Relaxed structures: Pd5CuAl6

One point defect at a time was put into Pd5CuAl6: Pd-on-Al antisite (8-fold site); H interstitial; O interstitial. The perfect cell has 24 atoms. Its lattice was held, and the atoms relaxed.

Pd5CuAl6 (P2/m), relaxed in PBEsol:
{"group": "P2/m", "cell": {"a": 4.278, "b": 6.049, "c": 6.766, "beta": 107.76}, "sites": [["Al", "2j", 0.5, 0.2539, 0], ["Al", "4o", 0.1657, 0.2513, 0.3304], ["Cu", "1b", 0, 0.5, 0], ["Pd", "1a", 0, 0, 0], ["Pd", "2m", 0.333, 0, 0.6661], ["Pd", "2n", 0.3317, 0.5, 0.666]]}

A neutral Pd-on-Al antisite (8-fold site) in Pd5CuAl6 (P2/m), 24-atom cell, relaxed in PBEsol:
24
Lattice="2.2248 0 6.4403 -4.2782 6.0495 0.0069 -4.2782 -6.0495 0.0069" pbc="T T T"
Al -6.439 -1.524 0.047
Cu -4.3 3.031 0.019
Al -6.486 1.519 0.148
Al -2.118 1.526 0.11
Pd -4.053 -4.422 2.062
Pd -1.769 -2.82 2.088
Al -4.155 -1.78 2.132
Al -4.152 4.806 2.114
Pd -6.131 -0.197 2.179
Pd -2.159 0.016 2.2
Al -4.242 1.49 2.151
Pd -2.224 3.018 2.224
Al -2.229 -4.508 4.067
Al -2.138 -1.543 4.296
Pd -4.232 0.001 4.343
Al -2.11 1.514 4.33
Al -2.153 4.517 4.323
Pd -0.048 0.002 4.377
Pd -4.276 2.967 4.373
Pd -4.342 -3.009 4.505
Cu -2.085 -3.077 6.246
Pd -2.115 -6.023 6.256
Al 0.054 -1.519 6.42
Pd -2.077 -0.034 6.441

A neutral H interstitial in Pd5CuAl6 (P2/m), 24-atom cell, relaxed in PBEsol:
25
Lattice="2.2248 0 6.4403 -4.2782 6.0495 0.0069 -4.2782 -6.0495 0.0069" pbc="T T T"
Pd -2.095 -3.011 2.121
Pd -6.375 0.025 2.115
Pd -2.058 0.036 2.122
Al -4.212 1.533 2.127
Pd -2.045 3.019 2.132
Al -4.212 -4.521 2.155
Al -4.215 -1.471 2.164
Al -4.211 4.519 2.171
Al -2.052 -4.521 4.273
Pd -4.168 -3.011 4.307
Al -2.048 -1.471 4.264
Pd -4.205 0.036 4.305
Pd 0.112 0.025 4.313
Al -2.051 1.533 4.301
Pd -4.217 3.019 4.296
Al -2.052 4.519 4.256
H -2.019 -4.474 6.434
Cu -2.02 -2.805 6.434
Al -4.152 -1.526 6.44
Al 0.113 -1.526 6.428
Pd -2.019 0.014 6.434
Al -4.129 1.558 6.439
Al 0.09 1.558 6.429
Cu -2.019 3.054 6.434
Pd -2.02 5.862 6.434

A neutral O interstitial in Pd5CuAl6 (P2/m), 24-atom cell, relaxed in PBEsol:
25
Lattice="2.2248 0 6.4403 -4.2782 6.0495 0.0069 -4.2782 -6.0495 0.0069" pbc="T T T"
Al -2.215 -1.473 0.036
Cu -4.354 -3.02 0.112
Al -6.223 -1.458 0.071
Pd -4.309 0.148 0.089
Al -6.528 1.55 0.1
Al -2.213 1.66 0.062
O -3.622 4.412 0.613
Al -4.095 -4.5 2.209
Pd -1.98 -2.916 2.227
Al -4.145 -1.446 2.196
Pd -2 0.013 2.22
Al -4.098 1.608 2.22
Pd -6.179 0.168 2.333
Pd -1.857 2.984 2.3
Al -4.143 4.609 2.303
Pd 0.164 0.062 4.314
Al -1.963 1.521 4.345
Pd -4.044 3.077 4.336
Al -1.981 4.609 4.346
Al -1.979 -4.369 4.357
Pd -4.109 -2.92 4.362
Al -1.984 -1.456 4.409
Pd -4.131 0.052 4.386
Pd -2.231 -5.731 6.38
Cu -2.323 2.817 6.39
